Relaxed structures: TiC

In TiC, every Ti atom was replaced by Cr or W. Each began in the structure of TiC, and the atoms and the lattice relaxed within its symmetry.

CrC (Fm-3m), spin-polarized, relaxed in LDA (GPAW):
{"group": "Fm-3m", "cell": {"a": 3.999}, "sites": [["C", "4b", 0, 0, 0.5], ["Cr", "4a", 0, 0, 0]]}

CrC (Fm-3m), spin-polarized, relaxed in r2SCAN-L (VASP):
{"group": "Fm-3m", "cell": {"a": 4.14}, "sites": [["C", "4b", 0, 0, 0.5], ["Cr", "4a", 0, 0, 0]]}

CrC (Fm-3m), spin-polarized, relaxed in SCAN (VASP):
{"group": "Fm-3m", "cell": {"a": 4.133}, "sites": [["C", "4b", 0, 0, 0.5], ["Cr", "4a", 0, 0, 0]]}

CrC (Fm-3m), spin-polarized, relaxed in optB88-vdW (SIESTA):
{"group": "Fm-3m", "cell": {"a": 4.113}, "sites": [["C", "4b", 0, 0, 0.5], ["Cr", "4a", 0, 0, 0]]}

WC (Fm-3m), unstable to distortion according to a learned potential, relaxed in LDA (GPAW):
{"group": "Fm-3m", "cell": {"a": 4.316}, "sites": [["C", "4b", 0, 0, 0.5], ["W", "4a", 0, 0, 0]]}

WC (Fm-3m), unstable to distortion according to a learned potential, relaxed in r2SCAN-L (VASP):
{"group": "Fm-3m", "cell": {"a": 4.384}, "sites": [["C", "4b", 0, 0, 0.5], ["W", "4a", 0, 0, 0]]}

WC (Fm-3m), unstable to distortion according to a learned potential, relaxed in HSE06 (our DFT code):
{"group": "Fm-3m", "cell": {"a": 4.343}, "sites": [["C", "4b", 0, 0, 0.5], ["W", "4a", 0, 0, 0]]}

WC (Fm-3m), unstable to distortion according to a learned potential, relaxed in optB88-vdW (SIESTA):
{"group": "Fm-3m", "cell": {"a": 4.403}, "sites": [["C", "4b", 0, 0, 0.5], ["W", "4a", 0, 0, 0]]}

WC (Fm-3m), held on the lattice of TiC, relaxed in r2SCAN (our DFT code):
{"group": "Fm-3m", "cell": {"a": 4.328}, "sites": [["C", "4b", 0, 0, 0.5], ["W", "4a", 0, 0, 0]]}

WC (Fm-3m), held on the lattice of TiC, relaxed in PBEsol (our DFT code):
{"group": "Fm-3m", "cell": {"a": 4.293}, "sites": [["C", "4b", 0, 0, 0.5], ["W", "4a", 0, 0, 0]]}

WC (Fm-3m), held on the lattice of TiC, relaxed in LDA (GPAW):
{"group": "Fm-3m", "cell": {"a": 4.265}, "sites": [["C", "4b", 0, 0, 0.5], ["W", "4a", 0, 0, 0]]}

WC (Fm-3m), held on the lattice of TiC, relaxed in r2SCAN-L (VASP):
{"group": "Fm-3m", "cell": {"a": 4.332}, "sites": [["C", "4b", 0, 0, 0.5], ["W", "4a", 0, 0, 0]]}

WC (Fm-3m), held on the lattice of TiC, relaxed in SCAN (VASP):
{"group": "Fm-3m", "cell": {"a": 4.323}, "sites": [["C", "4b", 0, 0, 0.5], ["W", "4a", 0, 0, 0]]}

WC (Fm-3m), held on the lattice of TiC, relaxed in HSE06 (our DFT code):
{"group": "Fm-3m", "cell": {"a": 4.305}, "sites": [["C", "4b", 0, 0, 0.5], ["W", "4a", 0, 0, 0]]}

WC (Fm-3m), held on the lattice of TiC, relaxed in optB88-vdW (SIESTA):
{"group": "Fm-3m", "cell": {"a": 4.343}, "sites": [["C", "4b", 0, 0, 0.5], ["W", "4a", 0, 0, 0]]}
